Ag4AsCl (R-3m)

Ag4AsCl was derived from Na4AsF (R-3m; itself made from Na2O by substitution) by replacing Na by Ag, then replacing F by Cl.

VASP relaxed the cell in PBEsol, with PBE PAW potentials (Cl, As, Ag), a 520 eV cutoff, Gaussian smearing of 0.1 eV. A copy was also relaxed with the machine-learned potential PET-MAD-S 1.6.

Computing times, on virtual CPUs of a shared server
Method | k-points | One run
PBEsol (VASP) | 9×9×9 | 94 s on 8 CPUs
MS2 (VASP) | 9×9×9 | 15 min on 4 CPUs
PET-MAD-S 1.6 | n/a | under 1 s on 1 CPU
One run is the wall time to compute the 6-atom cell from scratch, at fixed geometry with those k-points, plus any analysis of its bands, orbitals and charges, which differs between methods.

The cell's proportions changed by 25% as it relaxed. A machine-learned potential finds that this structure, once disturbed, distorts and gains at least 98 meV per atom. The density of states is a broadened average over interpolated bands, and can be 20% or more from the value at the Fermi level itself.

Property | Method and value
Formation energy (eV/atom) | PBEsol gives 0.071, PET-MAD-S 1.6 gives −0.010
Volume per atom (Å³) | PBEsol gives 19.12, PET-MAD-S 1.6 gives 20.18
Bulk modulus (GPa) | PET-MAD-S 1.6 gives 42
Density of states at E_F (states/eV per atom) | PBEsol gives 0.20

It has no band gap in PBEsol.

At 0 K, PET-MAD-S 1.6 finds it unstable, with imaginary vibration at the zone centre (down to 27i cm⁻¹). In PBEsol it is unstable against its elements.

The crystal is trigonal (R-3m). Its primitive cell in extended XYZ format, in Å:
6
Lattice="-4.6277 0 0 2.3138 -4.0077 0 2.3138 1.3359 6.186" pbc="T T T"
Cl 0 0 0
Ag -2.314 -1.336 0.504
Ag 0 0 3.593
Ag 0 -2.672 2.593
Ag 2.314 -1.336 5.682
As 2.314 -1.336 3.093